Relaxed structures: TiO2

A uniaxial stress strained TiO2 along [100]. Positive strain is tensile. The atoms and the rest of the lattice relaxed, so that the only stress is the imposed one.

TiO2 (I41/amd), -0.75% uniaxial strain along [100], relaxed in r2SCAN (our DFT code):
{"group": "Imma", "cell": {"a": 3.75, "b": 3.783, "c": 9.628}, "sites": [["O", "4e", 0, 0.25, 0.4184], ["O", "4e", 0, 0.25, 0.8318], ["Ti", "4e", 0, 0.25, 0.6241]]}

TiO2 (I41/amd), -0.75% uniaxial strain along [100], relaxed in PBEsol (our DFT code):
{"group": "Imma", "cell": {"a": 3.741, "b": 3.774, "c": 9.6}, "sites": [["O", "4e", 0, 0.25, 0.4181], ["O", "4e", 0, 0.25, 0.8319], ["Ti", "4e", 0, 0.25, 0.6241]]}

TiO2 (I41/amd), +0.75% uniaxial strain along [100], relaxed in r2SCAN (our DFT code):
{"group": "Imma", "cell": {"a": 3.773, "b": 3.806, "c": 9.543}, "sites": [["O", "4e", 0, 0.25, 0.4173], ["O", "4e", 0, 0.25, 0.8329], ["Ti", "4e", 0, 0.25, 0.6241]]}

TiO2 (I41/amd), +0.75% uniaxial strain along [100], relaxed in PBEsol (our DFT code):
{"group": "Imma", "cell": {"a": 3.765, "b": 3.798, "c": 9.509}, "sites": [["O", "4e", 0, 0.25, 0.4169], ["O", "4e", 0, 0.25, 0.8331], ["Ti", "4e", 0, 0.25, 0.6241]]}

TiO2 (I41/amd), +1.5% uniaxial strain along [100], relaxed in r2SCAN (our DFT code):
{"group": "Imma", "cell": {"a": 3.767, "b": 3.835, "c": 9.506}, "sites": [["O", "4e", 0, 0.25, 0.4169], ["O", "4e", 0, 0.25, 0.8335], ["Ti", "4e", 0, 0.25, 0.6232]]}

TiO2 (I41/amd), +1.5% uniaxial strain along [100], relaxed in PBEsol (our DFT code):
{"group": "Imma", "cell": {"a": 3.76, "b": 3.826, "c": 9.469}, "sites": [["O", "4e", 0, 0.25, 0.0836], ["O", "4e", 0, 0.25, 0.6663], ["Ti", "4e", 0, 0.25, 0.8768]]}

TiO2 (I41/amd), +1.5% uniaxial strain along [100], relaxed in PBEsol+U (VASP):
{"group": "Imma", "cell": {"a": 3.807, "b": 3.871, "c": 9.515}, "sites": [["O", "4e", 0, 0.25, 0.4163], ["O", "4e", 0, 0.25, 0.8338], ["Ti", "4e", 0, 0.25, 0.6235]]}

TiO2 (I41/amd), +1.5% uniaxial strain along [100], relaxed in r2SCAN+D3(BJ) (our DFT code):
{"group": "Imma", "cell": {"a": 3.763, "b": 3.829, "c": 9.454}, "sites": [["O", "4e", 0, 0.25, 0.4162], ["O", "4e", 0, 0.25, 0.8341], ["Ti", "4e", 0, 0.25, 0.6232]]}

TiO2 (I41/amd), +1.5% uniaxial strain along [100], other dimensions held, relaxed in r2SCAN (our DFT code):
{"group": "Imma", "cell": {"a": 3.778, "b": 3.835, "c": 9.583}, "sites": [["O", "4e", 0, 0.25, 0.0821], ["O", "4e", 0, 0.25, 0.6675], ["Ti", "4e", 0, 0.25, 0.8765]]}

TiO2 (I41/amd), +1.5% uniaxial strain along [100], other dimensions held, relaxed in PBEsol (our DFT code):
{"group": "Imma", "cell": {"a": 3.77, "b": 3.826, "c": 9.552}, "sites": [["O", "4e", 0, 0.25, 0.4176], ["O", "4e", 0, 0.25, 0.8327], ["Ti", "4e", 0, 0.25, 0.6234]]}
